Relaxed structures: Se

One point defect at a time was put into pure Se: Se vacancy; O interstitial; F interstitial. The perfect cell has 27 atoms. Its lattice was held, and the atoms relaxed.

A neutral F interstitial in Se (P3121), 27-atom cell, relaxed in PBE+D3(BJ) (Quantum ESPRESSO):
28
Lattice="0 7.0357 5.1294 -6.0931 3.5179 -5.1294 -6.0931 -3.5179 5.1294" pbc="T T T"
Se -5.318 3.368 -3.49
Se -6.77 4.232 -1.728
Se -4.509 6.306 -0.066
Se -6.656 2.579 0.028
Se -2.415 2.608 0.065
Se -10.568 2.811 0.146
Se -3.026 -0.085 1.721
Se -5.078 3.554 1.669
Se -9.01 3.891 1.725
Se -7.166 7.031 1.71
Se -3.109 7.102 1.707
Se -6.984 -0.053 1.774
Se -0.983 3.555 1.793
F -10.526 1.939 2.368
Se -4.513 0.852 3.444
Se -6.54 4.405 3.418
Se -2.621 4.386 3.365
Se -4.627 7.954 3.423
Se -8.522 0.736 3.469
Se -10.59 4.642 3.459
Se -8.627 7.887 3.474
Se -6.601 2.637 5.129
Se -2.626 2.602 5.144
Se -0.689 5.961 5.103
Se -4.58 6.16 5.117
Se -8.583 6.145 5.193
Se -5.133 3.556 6.871
Se -6.627 4.345 8.605
